Relaxed structures: Zr3O

In Zr3O, a fraction x of the Zr atoms was replaced by Ti. Every composition used one cell of 8 atoms with 6 of these sites, and the atoms and the lattice relaxed.

Zr3O (R-3c), relaxed in MS0 (VASP):
{"group": "R-3c", "cell": {"a": 5.654, "c": 15.565}, "sites": [["O", "6b", 0, 0, 0], ["Zr", "18e", 0, 0.3415, 0.75]]}

Zr3O (R-3c), relaxed in r2SCAN+D3(BJ)-ATM (our DFT code):
{"group": "R-3c", "cell": {"a": 5.64, "c": 15.531}, "sites": [["O", "6b", 0, 0, 0], ["Zr", "18e", 0, 0.3415, 0.25]]}

Zr2TiO (C2/c), relaxed in PBEsol (our DFT code):
{"group": "C2/c", "cell": {"a": 9.2, "b": 5.562, "c": 6.013, "beta": 123.23}, "sites": [["O", "4d", 0.25, 0.25, 0.5], ["Ti", "4e", 0, 0.1095, 0.25], ["Zr", "8f", 0.1728, 0.4136, 0.7584]]}

Zr2TiO (C2/c), relaxed in r2SCAN+D3(BJ)-ATM (our DFT code):
{"group": "C2/c", "cell": {"a": 9.258, "b": 5.608, "c": 6.032, "beta": 123.05}, "sites": [["O", "4d", 0.25, 0.25, 0.5], ["Ti", "4e", 0, 0.1097, 0.25], ["Zr", "8f", 0.173, 0.4142, 0.7589]]}

Zr2TiO (C2/c), relaxed in HSE06 (our DFT code):
{"group": "C2/c", "cell": {"a": 9.267, "b": 5.59, "c": 6.038, "beta": 122.96}, "sites": [["O", "4d", 0.25, 0.25, 0.5], ["Ti", "4e", 0, 0.1109, 0.25], ["Zr", "8f", 0.1734, 0.4157, 0.7579]]}

ZrTi2O (Imma), relaxed in PBEsol (our DFT code) (doubtful: the cells may differ in a second way, such as a distortion that only some of them made, so their differences needn't come from the stated change):
{"group": "Imma", "cell": {"a": 6.032, "b": 8.04, "c": 4.789}, "sites": [["O", "4a", 0, 0, 0], ["Ti", "8g", 0.25, 0.0863, 0.25], ["Zr", "4e", 0, 0.25, 0.7675]]}

ZrTi2O (Imma), relaxed in LDA (Quantum ESPRESSO) (doubtful: the cells may differ in a second way, such as a distortion that only some of them made, so their differences needn't come from the stated change):
{"group": "Imma", "cell": {"a": 5.985, "b": 7.943, "c": 4.752}, "sites": [["O", "4a", 0, 0, 0], ["Ti", "8g", 0.25, 0.0868, 0.25], ["Zr", "4e", 0, 0.25, 0.7673]]}

ZrTi2O (Imma), relaxed in MS0 (VASP) (doubtful: the cells may differ in a second way, such as a distortion that only some of them made, so their differences needn't come from the stated change):
{"group": "Imma", "cell": {"a": 6.093, "b": 8.156, "c": 4.822}, "sites": [["O", "4a", 0, 0, 0], ["Ti", "8g", 0.25, 0.0866, 0.25], ["Zr", "4e", 0, 0.25, 0.7668]]}

ZrTi2O (Imma), relaxed in r2SCAN+D3(BJ)-ATM (our DFT code) (doubtful: the cells may differ in a second way, such as a distortion that only some of them made, so their differences needn't come from the stated change):
{"group": "Imma", "cell": {"a": 6.064, "b": 8.101, "c": 4.807}, "sites": [["O", "4a", 0, 0, 0], ["Ti", "8g", 0.25, 0.0864, 0.75], ["Zr", "4e", 0, 0.25, 0.2319]]}

ZrTi2O (Imma), relaxed in HSE06 (our DFT code) (doubtful: the cells may differ in a second way, such as a distortion that only some of them made, so their differences needn't come from the stated change):
{"group": "Imma", "cell": {"a": 6.047, "b": 8.125, "c": 4.801}, "sites": [["O", "4a", 0, 0, 0], ["Ti", "8g", 0.25, 0.0857, 0.25], ["Zr", "4e", 0, 0.25, 0.7714]]}

ZrTi5O2 (Imm2), unstable to distortion according to a learned potential, relaxed in PBEsol (our DFT code) (doubtful: the cells may differ in a second way, such as a distortion that only some of them made, so their differences needn't come from the stated change):
{"group": "Imm2", "cell": {"a": 5.927, "b": 7.906, "c": 4.752}, "sites": [["O", "4d", 0, 0.255, 0.0069], ["Ti", "2b", 0, 0.5, 0.2176], ["Ti", "8e", 0.249, 0.3366, 0.7511], ["Zr", "2a", 0, 0, 0.764]]}

ZrTi5O2 (Imm2), unstable to distortion according to a learned potential, relaxed in r2SCAN+D3(BJ)-ATM (our DFT code) (doubtful: the cells may differ in a second way, such as a distortion that only some of them made, so their differences needn't come from the stated change):
{"group": "Imm2", "cell": {"a": 5.952, "b": 7.968, "c": 4.765}, "sites": [["O", "4d", 0, 0.2545, 0.0063], ["Ti", "2b", 0, 0.5, 0.218], ["Ti", "8e", 0.249, 0.3368, 0.7512], ["Zr", "2a", 0, 0, 0.7646]]}

ZrTi5O2 (Imm2), unstable to distortion according to a learned potential, relaxed in HSE06 (our DFT code) (doubtful: the cells may differ in a second way, such as a distortion that only some of them made, so their differences needn't come from the stated change):
{"group": "Imm2", "cell": {"a": 5.928, "b": 8.006, "c": 4.758}, "sites": [["O", "4d", 0, 0.2541, 0.9937], ["Ti", "2b", 0, 0.5, 0.7871], ["Ti", "8e", 0.2489, 0.3359, 0.2484], ["Zr", "2a", 0, 0, 0.2319]]}

Ti3O (R-3c), relaxed in MS0 (VASP):
{"group": "R-3c", "cell": {"a": 5.139, "c": 14.355}, "sites": [["O", "6b", 0, 0, 0], ["Ti", "18e", 0, 0.3402, 0.25]]}

Ti3O (R-3c), relaxed in r2SCAN+D3(BJ)-ATM (our DFT code):
{"group": "R-3c", "cell": {"a": 5.114, "c": 14.247}, "sites": [["O", "6b", 0, 0, 0], ["Ti", "18e", 0, 0.342, 0.75]]}
